Relaxed structures: HfTa2Nb2C5

Films of HfTa2Nb2C5 with (010) faces were cut to different thicknesses. Each has the bulk's composition, and bare surfaces. Indices refer to the conventional cell of the ordered crystal (Cm). On the tetragonal axes of the simpler crystal in which Nb and Ta aren't told apart, (010) is of the type {001}. The in-plane lattice was held at the bulk's, and all atoms relaxed.

The (010) surface of HfTa2Nb2C5 (Cm), 4.5 Å film, relaxed in PBEsol:
20
Lattice="7.0702 0.0011 0 0.0002 7.072 0 0 0 15.2325" pbc="T T F"
C 0.006 0.017 6.491
C 4.24 1.394 6.468
C 1.387 2.814 6.47
Hf 3.533 3.53 6.481
C 5.682 4.23 6.502
C 2.825 5.691 6.498
Ta 2.106 0.714 6.624
Ta 6.365 2.1 6.628
Nb 0.705 4.96 6.619
Nb 4.967 6.381 6.622
Nb 4.24 1.424 8.614
Nb 1.432 2.844 8.61
Ta 5.641 4.25 8.608
Ta 2.83 5.635 8.604
C 2.147 0.693 8.731
C 6.36 2.155 8.735
C 3.541 3.554 8.741
C 0.705 4.93 8.765
C 4.922 6.35 8.763
Hf 7.068 7.066 8.751

The (010) surface of HfTa2Nb2C5 (Cm), 6.7 Å film, relaxed in PBEsol:
30
Lattice="7.0702 0.0011 0 0.0002 7.072 0 0 0 17.4649" pbc="T T F"
C 0.008 0.015 6.436
C 4.246 1.391 6.444
C 1.38 2.809 6.447
Hf 3.535 3.535 6.522
C 5.687 4.233 6.471
C 2.824 5.696 6.471
Ta 2.116 0.711 6.657
Ta 6.362 2.116 6.658
Nb 0.707 4.951 6.655
Nb 4.953 6.369 6.655
Hf 7.063 0.003 8.732
C 2.132 0.687 8.732
Nb 4.21 1.46 8.732
C 6.368 2.145 8.732
Nb 1.474 2.849 8.732
C 3.548 3.557 8.732
Ta 5.618 4.223 8.732
C 0.7 4.937 8.732
Ta 2.842 5.614 8.732
C 4.929 6.36 8.732
Ta 2.116 0.711 10.807
Ta 6.362 2.116 10.807
Nb 0.707 4.951 10.81
Nb 4.953 6.369 10.81
Hf 3.535 3.535 10.943
C 0.008 0.015 11.029
C 4.246 1.391 11.021
C 1.38 2.809 11.018
C 5.687 4.233 10.994
C 2.824 5.696 10.993

The (010) surface of HfTa2Nb2C5 (Cm), 8.9 Å film, relaxed in PBEsol:
40
Lattice="7.0702 0.0011 0 0.0002 7.072 0 0 0 19.6974" pbc="T T F"
C 0.009 0.012 6.446
C 4.248 1.389 6.458
C 1.381 2.808 6.455
Hf 3.532 3.536 6.518
C 5.686 4.237 6.478
C 2.821 5.694 6.476
Nb 0.702 4.953 6.644
Nb 4.954 6.372 6.644
Ta 2.119 0.705 6.65
Ta 6.367 2.118 6.65
C 2.132 0.689 8.697
C 6.364 2.143 8.696
C 3.546 3.558 8.673
C 0.702 4.942 8.688
C 4.933 6.354 8.687
Hf 7.063 0.007 8.775
Nb 4.218 1.442 8.801
Nb 1.452 2.838 8.8
Ta 5.64 4.226 8.789
Ta 2.836 5.636 8.789
Ta 2.105 0.689 10.908
Ta 6.371 2.1 10.909
Hf 3.528 3.543 10.922
Nb 0.683 4.978 10.897
Nb 4.987 6.374 10.898
C 0.011 0.021 11.024
C 4.237 1.406 11.01
C 1.398 2.818 11.01
C 5.667 4.225 11
C 2.829 5.679 11.002
Ta 5.654 4.241 13.047
Ta 2.832 5.653 13.047
Nb 4.237 1.417 13.053
Nb 1.419 2.835 13.053
Hf 7.067 0 13.179
C 2.15 0.701 13.219
C 6.356 2.159 13.221
C 0.713 4.924 13.24
C 4.916 6.345 13.242
C 3.544 3.549 13.251
